Relaxed structures: Ba3Sc2BiO9

In Ba3Sc2BiO9, one Ba atom in 6 (site 2 of 2) was replaced by Ca or Sr. All runs used one cell of 30 atoms, in which the atoms and the lattice relaxed.

Ba3Sc2BiO9 (P-3m1), relaxed in r2SCAN:
{"group": "P-3m1", "cell": {"a": 5.922, "c": 7.269}, "sites": [["Ba", "1a", 0, 0, 0], ["Ba", "2d", "1/3", "2/3", 0.3274], ["Bi", "1b", 0, 0, 0.5], ["O", "3e", 0, 0.5, 0], ["O", "6i", 0.1661, 0.3322, 0.6661], ["Sc", "2d", "1/3", "2/3", 0.8385]]}

Ba3Sc2BiO9 (P-3m1), relaxed in HSE06:
{"group": "P-3m1", "cell": {"a": 5.903, "c": 7.252}, "sites": [["Ba", "1a", 0, 0, 0], ["Ba", "2d", "1/3", "2/3", 0.3281], ["Bi", "1b", 0, 0, 0.5], ["O", "3e", 0, 0.5, 0], ["O", "6i", 0.1654, 0.3308, 0.6654], ["Sc", "2d", "1/3", "2/3", 0.8364]]}

Ca substituting for Ba (site 2 of 2) in Ba3Sc2BiO9 (P-3m1), 1 in 6, relaxed in r2SCAN (doubtful: the result may have an error that comes from the set-up or the analysis):
30
Lattice="5.8813 0 0 -2.9406 5.0933 0 -0.0001 0 14.4823" pbc="T T T"
Ba 2.94 5.091 0.01
O -1.361 2.414 0.083
O 1.528 2.706 0.083
O -0.169 5.062 0.082
Sc 2.94 1.696 1.22
Ca -0.001 3.393 2.011
O 4.174 0.378 2.405
O 1.182 1.286 2.405
O 3.464 3.423 2.406
Bi 2.94 5.091 3.576
O -0.22 1.658 4.837
Ba 2.94 1.696 4.844
O 1.612 4.072 4.837
O -1.395 4.451 4.837
Sc -0.001 3.394 5.996
O 1.43 2.487 7.228
O -1.502 2.608 7.228
O 0.069 5.086 7.228
Ba 2.94 5.091 7.216
Sc 2.94 1.696 8.407
Ba -0.001 3.394 9.595
O 1.5 0.795 9.669
O 4.439 0.9 9.669
O 2.88 3.393 9.669
Bi 2.94 5.091 10.872
O 0.083 1.691 12.089
Ba 2.94 1.696 12.126
O -1.517 4.172 12.089
O 1.432 4.318 12.089
Sc -0.001 3.394 13.321

Ca substituting for Ba (site 2 of 2) in Ba3Sc2BiO9 (P-3m1), 1 in 6, relaxed in PBEsol (doubtful: the result may have an error that comes from the set-up or the analysis):
30
Lattice="5.8516 0.0001 -0.0001 -2.9257 5.0676 0.0001 -0.0002 0.0002 14.3999" pbc="T T T"
Ba 2.925 5.066 0.008
O -1.342 2.378 0.08
O 1.535 2.715 0.08
O -0.195 5.038 0.079
Sc 2.925 1.687 1.211
Ca -0.001 3.376 1.977
O 4.132 0.353 2.383
O 1.166 1.309 2.383
O 3.477 3.4 2.384
Bi 2.925 5.066 3.552
O -0.248 1.65 4.826
Ba 2.925 1.688 4.83
O 1.618 4.027 4.828
O -1.374 4.455 4.828
Sc -0.001 3.377 5.968
O 1.407 2.449 7.188
O -1.508 2.62 7.188
O 0.098 5.059 7.189
Ba 2.925 5.066 7.17
Sc 2.925 1.688 8.355
Ba -0.001 3.377 9.528
O 1.524 0.754 9.608
O 4.434 0.943 9.608
O 2.816 3.369 9.606
Bi 2.925 5.066 10.81
O 0.133 1.688 12.03
O -1.53 4.103 12.028
O 1.394 4.336 12.028
Ba 2.925 1.687 12.063
Sc -0.001 3.377 13.245

Ca substituting for Ba (site 2 of 2) in Ba3Sc2BiO9 (P-3m1), 1 in 6, relaxed in HSE06 (doubtful: the result may have an error that comes from the set-up or the analysis):
30
Lattice="5.862 0 0 -2.931 5.0767 0 0 0 14.4546" pbc="T T T"
Ba 2.93 5.075 0.007
O -1.356 2.404 0.082
O 1.524 2.699 0.082
O -0.171 5.045 0.082
Sc 2.93 1.69 1.22
Ca -0.001 3.383 2.003
O 4.172 0.381 2.408
O 1.176 1.269 2.408
O 3.443 3.421 2.408
Bi 2.93 5.075 3.574
O -0.234 1.645 4.824
Ba 2.93 1.69 4.828
O 1.62 4.049 4.824
O -1.389 4.453 4.824
Sc -0.001 3.383 5.965
O 1.422 2.473 7.212
O -1.5 2.605 7.212
O 0.075 5.07 7.212
Ba 2.93 5.075 7.203
Sc 2.93 1.69 8.415
Ba -0.001 3.383 9.594
O 1.496 0.777 9.654
O 4.439 0.905 9.654
O 2.856 3.389 9.654
Bi 2.93 5.075 10.852
O 0.096 1.679 12.059
Ba 2.93 1.69 12.102
O -1.524 4.151 12.059
O 1.426 4.318 12.059
Sc -0.001 3.383 13.286

Sr substituting for Ba (site 2 of 2) in Ba3Sc2BiO9 (P-3m1), 1 in 6, relaxed in r2SCAN:
30
Lattice="5.9016 -0.0007 -0.0007 -2.9514 5.1144 -0.0025 -0.0016 -0.0079 14.4977" pbc="T T T"
Ba 5.886 0.011 0.023
O 4.434 2.513 0.021
O -0.016 5.039 0.148
Sc 2.935 1.707 1.204
Sr -0.01 3.367 2.339
O 2.931 3.512 2.308
O 1.403 1.007 2.471
O 4.413 0.962 2.505
Bi 5.888 0.003 3.625
O -1.44 4.184 4.696
O 1.461 4.171 4.749
Ba 2.936 1.698 4.869
O -0.01 1.607 4.951
Sc -0.015 3.404 6.06
O 2.928 0.038 7.188
Ba 5.884 -0.005 7.267
O -1.507 2.61 7.264
O 1.454 2.603 7.286
Sc 2.933 1.708 8.424
O 4.424 0.811 9.638
Ba -0.017 3.41 9.63
O 1.463 0.807 9.659
O 2.939 3.37 9.749
Bi 5.885 0.003 10.893
O -0.022 1.75 12.033
Ba 2.933 1.712 12.137
O -1.505 4.312 12.145
O 1.451 4.318 12.126
Sc -0.017 3.408 13.359
O 1.461 2.515 14.492

Sr substituting for Ba (site 2 of 2) in Ba3Sc2BiO9 (P-3m1), 1 in 6, relaxed in PBEsol:
30
Lattice="5.8625 -0.0003 -0.0053 -2.9316 5.0845 -0.0061 -0.0131 -0.0249 14.4357" pbc="T T T"
Ba 5.848 0.021 0.012
O 4.41 2.457 -0.008
O 0.007 4.958 0.218
Sc 2.92 1.692 1.196
O 2.832 3.542 2.203
Sr 0.01 3.337 2.333
O 1.385 1.057 2.475
O 4.379 1.057 2.551
Bi 5.849 -0.002 3.603
O -1.399 4.079 4.589
O 1.451 4.091 4.707
Ba 2.914 1.677 4.857
O 0.02 1.527 5.028
Sc -0.022 3.373 6.028
O 2.884 0.062 7.102
O -1.521 2.627 7.238
Ba 2.905 5.059 7.238
O 1.428 2.624 7.292
Sc 2.905 1.688 8.38
O 4.393 0.749 9.531
O 1.464 0.747 9.59
Ba -0.025 3.378 9.573
O 2.924 3.283 9.767
Bi 5.837 -0.006 10.843
O -0.048 1.792 11.906
Ba 2.903 1.696 12.086
O 1.413 4.331 12.097
O -1.508 4.328 12.151
Sc -0.025 3.373 13.304
O 1.455 2.422 14.366
